Relaxed structures: CaYIr2Ga

In CaYIr2Ga, every Ir atom was replaced by Co, Cu or Pt. Each began in the structure of CaYIr2Ga, and the atoms and the lattice relaxed within its symmetry.

CaYIr2Ga (Imm2), relaxed in PBEsol:
{"group": "Imm2", "cell": {"a": 4.028, "b": 5.719, "c": 8.563}, "sites": [["Ca", "2a", 0, 0, 0.9992], ["Ga", "2b", 0, 0.5, 0.7947], ["Ir", "4d", 0, 0.2694, 0.2924], ["Y", "2a", 0, 0, 0.5938]]}

CaYIr2Ga (Imm2), relaxed in HSE06:
{"group": "Imm2", "cell": {"a": 4.017, "b": 5.795, "c": 8.659}, "sites": [["Ca", "2a", 0, 0, 0.9989], ["Ga", "2b", 0, 0.5, 0.7937], ["Ir", "4d", 0, 0.2684, 0.2924], ["Y", "2a", 0, 0, 0.5952]]}

CaYIr2Ga (Imm2), relaxed in HISS:
{"group": "Imm2", "cell": {"a": 3.993, "b": 5.814, "c": 8.635}, "sites": [["Ca", "2a", 0, 0, 0.9974], ["Ga", "2b", 0, 0.5, 0.7934], ["Ir", "4d", 0, 0.2637, 0.2921], ["Y", "2a", 0, 0, 0.5975]]}

CaYCo2Ga (Imm2), relaxed in r2SCAN:
{"group": "Imm2", "cell": {"a": 3.959, "b": 5.35, "c": 8.642}, "sites": [["Ca", "2a", 0, 0, 0.9997], ["Co", "4d", 0, 0.2857, 0.7082], ["Ga", "2b", 0, 0.5, 0.2056], ["Y", "2a", 0, 0, 0.4058]]}

CaYCo2Ga (Imm2), relaxed in PBEsol:
{"group": "Imm2", "cell": {"a": 3.922, "b": 5.327, "c": 8.515}, "sites": [["Ca", "2a", 0, 0, 0], ["Co", "4d", 0, 0.282, 0.7079], ["Ga", "2b", 0, 0.5, 0.2052], ["Y", "2a", 0, 0, 0.4063]]}

CaYCo2Ga (Imm2), relaxed in HISS (doubtful: it relaxed to a cell whose proportions differ from the given one's by over 8%):
{"group": "Imm2", "cell": {"a": 4.25, "b": 5.203, "c": 8.235}, "sites": [["Ca", "2a", 0, 0, 0.9971], ["Co", "4d", 0, 0.29, 0.7064], ["Ga", "2b", 0, 0.5, 0.2023], ["Y", "2a", 0, 0, 0.4152]]}

CaYCu2Ga (Imm2), relaxed in PBEsol:
{"group": "Imm2", "cell": {"a": 4.236, "b": 5.291, "c": 8.61}, "sites": [["Ca", "2a", 0, 0, 0.0059], ["Cu", "4d", 0, 0.2621, 0.7083], ["Ga", "2b", 0, 0.5, 0.2039], ["Y", "2a", 0, 0, 0.4009]]}

CaYCu2Ga (Imm2), relaxed in HISS:
{"group": "Imm2", "cell": {"a": 4.375, "b": 5.36, "c": 8.659}, "sites": [["Ca", "2a", 0, 0, 0.006], ["Cu", "4d", 0, 0.2585, 0.7087], ["Ga", "2b", 0, 0.5, 0.2036], ["Y", "2a", 0, 0, 0.4004]]}

CaYPt2Ga (Imm2), relaxed in r2SCAN:
{"group": "Imm2", "cell": {"a": 4.26, "b": 5.65, "c": 8.644}, "sites": [["Ca", "2a", 0, 0, 0.9926], ["Ga", "2b", 0, 0.5, 0.7977], ["Pt", "4d", 0, 0.2576, 0.2911], ["Y", "2a", 0, 0, 0.6002]]}

CaYPt2Ga (Imm2), relaxed in PBEsol:
{"group": "Imm2", "cell": {"a": 4.246, "b": 5.598, "c": 8.55}, "sites": [["Ca", "2a", 0, 0, 0.9928], ["Ga", "2b", 0, 0.5, 0.7983], ["Pt", "4d", 0, 0.2586, 0.2915], ["Y", "2a", 0, 0, 0.5986]]}

CaYPt2Ga (Imm2), relaxed in HSE06:
{"group": "Imm2", "cell": {"a": 4.279, "b": 5.643, "c": 8.679}, "sites": [["Ca", "2a", 0, 0, 0.9918], ["Ga", "2b", 0, 0.5, 0.7973], ["Pt", "4d", 0, 0.2558, 0.2907], ["Y", "2a", 0, 0, 0.602]]}

CaYPt2Ga (Imm2), relaxed in HISS:
{"group": "Imm2", "cell": {"a": 4.269, "b": 5.634, "c": 8.688}, "sites": [["Ca", "2a", 0, 0, 0.9911], ["Ga", "2b", 0, 0.5, 0.7969], ["Pt", "4d", 0, 0.2541, 0.2907], ["Y", "2a", 0, 0, 0.6033]]}

CaYCu2Ga (Imm2), held on the lattice of CaYIr2Ga, relaxed in r2SCAN:
{"group": "Imm2", "cell": {"a": 4.04, "b": 5.772, "c": 8.644}, "sites": [["Ca", "2a", 0, 0, 0.9978], ["Cu", "4d", 0, 0.2718, 0.2903], ["Ga", "2b", 0, 0.5, 0.7991], ["Y", "2a", 0, 0, 0.5952]]}

CaYCu2Ga (Imm2), held on the lattice of CaYIr2Ga, relaxed in PBEsol:
{"group": "Imm2", "cell": {"a": 4.028, "b": 5.719, "c": 8.562}, "sites": [["Ca", "2a", 0, 0, 0.998], ["Cu", "4d", 0, 0.2726, 0.2903], ["Ga", "2b", 0, 0.5, 0.7993], ["Y", "2a", 0, 0, 0.5947]]}

CaYCu2Ga (Imm2), held on the lattice of CaYIr2Ga, relaxed in HISS:
{"group": "Imm2", "cell": {"a": 3.993, "b": 5.814, "c": 8.636}, "sites": [["Ca", "2a", 0, 0, 0.998], ["Cu", "4d", 0, 0.2693, 0.2903], ["Ga", "2b", 0, 0.5, 0.8004], ["Y", "2a", 0, 0, 0.5936]]}
